Mg2Cd2HgSeTe4 (Cm)

Mg2Cd2HgSeTe4 was built from Cd4HgSeTe4 (Imm2; itself made from CdTe by substitution) by replacing 50% of the Cd by Mg in an ordered pattern.

Method
Structure relaxed by HSE06 in our DFT code. Relaxed separately: r2SCAN (our DFT code) and the machine-learned potential MACE-MPA-0+D3(BJ).

Computing times, on virtual CPUs of a shared AMD EPYC server
Method | k-points | One run
HSE06 (our DFT code) | 3×3×3 | 2.1 min on 2 CPUs
r2SCAN (our DFT code) | 5×5×5 | 2.7 min on 2 CPUs
LAK (VASP) | 5×5×5 | not given
MS1 (VASP) | 5×5×5 | not given
DD-RSH-CAM (VASP) | 3×3×3 | not given
MACE-MPA-0+D3(BJ) | n/a | under 1 s on 1 CPU
One run is the wall time to compute the 10-atom cell from scratch, at fixed geometry with those k-points, plus any analysis of its bands, orbitals and charges, which differs between methods. One run of DD-RSH-CAM (VASP) leaves out the run for its permittivity. Semilocal runs correct the energies, forces and stresses of HSE06 (our DFT code) for a coarse k-mesh, and a single run's time leaves them out.

Spin-orbit coupling is left out of the properties listed below, though the crystal holds Hg and Te. The HSE06 k-mesh is coarse, which can put its gap about 0.1 eV off.

Properties
Band gap (eV): HSE06 gives 1.61, r2SCAN gives 1.22
Formation energy (eV/atom): HSE06 gives −0.735, r2SCAN gives −0.715, MACE-MPA-0+D3(BJ) gives −0.517
Volume per atom (Å³): HSE06 gives 33.33, r2SCAN gives 33.33, MACE-MPA-0+D3(BJ) gives 33.11
Bulk modulus (GPa): HSE06 gives 40, r2SCAN gives 40, MACE-MPA-0+D3(BJ) gives 39
Harmonic-mean electron mass (m_e): r2SCAN gives 0.133

In HSE06 the gap is direct. LDA in the program GPAW disagrees on the band gap, giving 0.62 eV. PBEsol in our DFT code disagrees on the band gap, giving 0.75 eV.

Stability
At 0 K, PBEsol in our DFT code finds no imaginary vibration at the zone centre.

Structure
The crystal is monoclinic (Cm). Its primitive cell in POSCAR format:
Mg2Cd2HgSeTe4
1.0
-4.5651 0 0
0 0.0047 -6.405
2.2825 -11.3976 -3.194
Se Cd Mg Te Hg
1 2 2 4 1
Direct
0.9985 0.2483 0.9971
0.2994 0.7041 0.5989
0.0937 0.912 0.1875
0.9072 0.1022 0.8145
0.701 0.3016 0.4019
0.803 0.4398 0.606
0.4018 0.855 0.8037
0.599 0.6457 0.198
0.1974 0.0571 0.3948
0.4989 0.4844 0.9977